Ti5Cr3N8 (P4mm)

The starting structure is that of TiN (Fm-3m), with 3/8 of the Ti replaced by Cr in one ordered arrangement.

Our DFT code relaxed the cell in PBEsol, with our DFT code's soft PAW datasets, plane waves to 420 eV, Gaussian smearing of 0.1 eV. That geometry also served for v2-sregTM (VASP). A copy was also relaxed with the machine-learned potential MACE-MPA-0 and r2SCAN (our DFT code).

Computing times, on virtual CPUs of a shared AMD EPYC server
Method | k-points | One run
PBEsol (our DFT code) | 11×11×2 | 95 s on 2 CPUs
v2-sregTM (VASP) | 11×11×2 | not given
r2SCAN (our DFT code) | 11×11×2 | 70 s on 6 CPUs
HSE06 (our DFT code) | 6×6×1 | 3.7 min on 2 CPUs
MACE-MPA-0 | n/a | 1.1 s on 1 CPU
PBEsol+DMFT (w2dynamics) | 12×12×2 | not given
One run is the wall time to compute the 16-atom cell from scratch, at fixed geometry with those k-points, plus any analysis of its bands, orbitals and charges, which differs between methods. DMFT's k-points and times are for primitive cells, which can have fewer atoms, and one run covers its bands and all the iterations of its loop.

v2-sregTM is a simplified and regularised form of Tao and Mo's meta-GGA. The density of states is a broadened average over interpolated bands, and can be 20% or more from the value at the Fermi level itself. Bulk Ti5Cr3N8 was computed with parallel spins. At its relaxed geometry under PBEsol, the lower of two antiparallel starts ends within 15 meV per magnetic atom, so the true order is left open.

Property | PBEsol | MACE-MPA-0 | v2-sregTM | r2SCAN
Formation energy (eV/atom) | −1.396 | −1.274 | n/a | −1.510
Bulk modulus (GPa) | 283 | 213 | n/a | 279
Density of states within 0.4 eV of E_F (states/eV per atom) | 0.49 | n/a | 0.36 | 0.35
Shear modulus (GPa) | 176 | 113 | n/a | 193

At 0 K, PBEsol finds no imaginary vibration at the zone centre.

The crystal is tetragonal (P4mm). Its primitive cell in fractional coordinates:
a, b, c = 2.947, 2.947, 16.579 Å; α, β, γ = 90°, 90°, 90°
N 0 0 0.8756
N 0.5 0.5 0.75
N 0 0 0.6259
N 0.5 0.5 0.5016
N 0 0 0.3743
N 0.5 0.5 0.2479
N 0 0 0.1199
N 0.5 0.5 0.0046
Ti 0.5 0.5 0.8813
Ti 0 0 0.747
Ti 0 0 0.5043
Ti 0.5 0.5 0.3737
Ti 0 0 0.2442
Cr 0 0 0.998
Cr 0.5 0.5 0.6258
Cr 0.5 0.5 0.1257